Computed properties of Sc6RhP2 (P-62m)

This crystal was derived from Sc6RuP2 (P-62m) by replacing Ru by Rh.

We optimised the atoms and lattice with plane-wave r2SCAN in our DFT code, keeping the symmetry. For comparison we relaxed it with the hybrid HSE06 (our DFT code) and PBEsol (our DFT code).

Computing times, on virtual CPUs of a shared AMD EPYC server
Method | k-points | One run
r2SCAN (our DFT code) | 5×5×8 | 44 s on 1 CPU
r2SCAN (GPAW) | 5×5×8 | not given
PBEsol (our DFT code) | 5×5×8 | 19 s on 1 CPU
r2SCAN+D3(BJ)-ATM (our DFT code) | 5×5×8 | 28 s on 1 CPU
HSE06 (our DFT code) | 5×5×8 | 71 s on 4 CPUs
PBEsol+DMFT (w2dynamics) | 10×6×6 | not given
One run is the wall time to compute the 9-atom cell from scratch, at fixed geometry with those k-points, plus any analysis of its bands, orbitals and charges, which differs between methods. DMFT's k-points and times are for primitive cells, which can have fewer atoms, and one run covers its bands and all the iterations of its loop.

The formation energy's elemental references include orthorhombic P. HSE06 tends to make a metal's bands too wide and its moments too large, so a GGA is often nearer to measurement. The density of states is a broadened average over interpolated bands, and can be 20% or more from the value at the Fermi level itself.

The crystal is hexagonal (P-62m). Its primitive cell in fractional coordinates:
a, b, c = 7.236, 7.236, 3.82 Å; α, β, γ = 90°, 90°, 120°
P 0.6667 0.3333 0.5
P 0.3333 0.6667 0.5
Sc 0 0.5951 0
Sc 0.5951 0 0
Sc 0.4049 0.4049 0
Sc 0 0.2573 0.5
Sc 0.2573 0 0.5
Sc 0.7427 0.7427 0.5
Rh 0 0 0

Formation energy (eV/atom): r2SCAN gives −0.985, HSE06 gives −1.003, PBEsol gives −0.931
Volume per atom (Å³): r2SCAN gives 19.25, HSE06 gives 19.32, PBEsol gives 18.59
Bulk modulus (GPa): HSE06 gives 96, PBEsol gives 96
Density of states at E_F (states/eV per atom): r2SCAN gives 1.26, HSE06 gives 0.73, PBEsol gives 1.36
Shear modulus (GPa): HSE06 gives 52, PBEsol gives 44
Debye temperature from elasticity (K): HSE06 gives 436, PBEsol gives 400

It has no band gap in r2SCAN, and the states at the Fermi level are mainly Sc d. It has none in HSE06 either. Dynamical mean-field theory (PBEsol+DMFT in w2dynamics; U = 4.5 eV and J = 0.67 eV on Rh d; a static U of 2 eV on P p) describes the paramagnet at 600 K. Such results depend on U and J, and some true Mott insulators stay metals. The paramagnet is a Fermi liquid. It has a mass enhancement of 1.0 and no large unscreened d moment.

At 0 K, PBEsol finds an imaginary vibration in a supercell of 144 atoms, which may only come from too few k-points, though HSE06 finds no imaginary vibration at the zone centre.